Relaxed structures: Ta2NbVC2

The amount of Ti in Ta2NbVC2 was varied, by putting it in place of one V atom (site 1 of 2) in cells of 36 and 24 atoms. In each cell the atoms and the lattice relaxed.

Ta2NbVC2 (P3m1), relaxed in PBE (Quantum ESPRESSO):
{"group": "P3m1", "cell": {"a": 3.08, "c": 19.416}, "sites": [["C", "1b", "1/3", "2/3", 0.0105], ["C", "1b", "1/3", "2/3", 0.2519], ["C", "1b", "1/3", "2/3", 0.4926], ["C", "1b", "1/3", "2/3", 0.7512], ["Nb", "1a", 0, 0, 0.5581], ["Nb", "1a", 0, 0, 0.8167], ["Ta", "1c", "2/3", "1/3", 0.1865], ["Ta", "1c", "2/3", "1/3", 0.4279], ["Ta", "1c", "2/3", "1/3", 0.6864], ["Ta", "1c", "2/3", "1/3", 0.9449], ["V", "1a", 0, 0, 0.0659], ["V", "1a", 0, 0, 0.3072]]}

Ti substituting for V (site 1 of 2) in Ta2NbVC2 (P3m1), 16.7% Ti, relaxed in PBE (Quantum ESPRESSO):
{"group": "P31m", "cell": {"a": 5.339, "c": 19.492}, "sites": [["C", "3c", 0, 0.3324, 0.2532], ["C", "3c", 0, 0.3334, 0.4931], ["C", "3c", 0, 0.3335, 0.7505], ["C", "3c", 0, 0.3381, 0.0086], ["Nb", "1a", 0, 0, 0.5584], ["Nb", "1a", 0, 0, 0.8155], ["Nb", "2b", "1/3", "2/3", 0.5584], ["Nb", "2b", "1/3", "2/3", 0.816], ["Ta", "3c", 0, 0.6639, 0.1878], ["Ta", "3c", 0, 0.6666, 0.6859], ["Ta", "3c", 0, 0.6667, 0.4286], ["Ta", "3c", 0, 0.6685, 0.9434], ["Ti", "1a", 0, 0, 0.0681], ["V", "1a", 0, 0, 0.3085], ["V", "2b", "1/3", "2/3", 0.0651], ["V", "2b", "1/3", "2/3", 0.3085]]}

Ti substituting for V (site 1 of 2) in Ta2NbVC2 (P3m1), 25% Ti, relaxed in PBE (Quantum ESPRESSO):
24
Lattice="3.0875 0 0 -1.5438 2.6739 0 0 0 39.0136" pbc="T T T"
C 0 0 0.079
Ti 1.544 0.891 1.284
Ta 0 1.783 3.732
C 0 0 5.01
V 1.544 0.891 6.078
Ta 0 1.783 8.426
C 0 0 9.68
Nb 1.544 0.891 10.95
Ta 0 1.783 13.439
C 0 0 14.695
Nb 1.544 0.891 15.966
Ta 0 1.783 18.453
C 0 0 19.721
V 1.544 0.891 20.796
Ta 0 1.783 23.136
C 0 0 24.402
V 1.544 0.891 25.474
Ta 0 1.783 27.818
C 0 0 29.071
Nb 1.544 0.891 30.341
Ta 0 1.783 32.828
C 0 0 34.083
Nb 1.544 0.891 35.352
Ta 0 1.783 37.842
